Relaxed structures: Ga4TeSe2S

In Ga4TeSe2S, every Ga atom was replaced by Al or In. Each began in the structure of Ga4TeSe2S, and the atoms and the lattice relaxed within its symmetry.

Al4TeSe2S (P3m1), held on the lattice of Ga4TeSe2S, relaxed in PBE+D3(BJ):
{"group": "P3m1", "cell": {"a": 3.813, "c": 15.896}, "sites": [["Al", "1a", 0, 0, 0.4268], ["Al", "1a", 0, 0, 0.5871], ["Al", "1b", "1/3", "2/3", 0.0659], ["Al", "1b", "1/3", "2/3", 0.9058], ["S", "1a", 0, 0, 0.8471], ["Se", "1c", "2/3", "1/3", 0.3557], ["Se", "1c", "2/3", "1/3", 0.6577], ["Te", "1a", 0, 0, 0.1539]]}
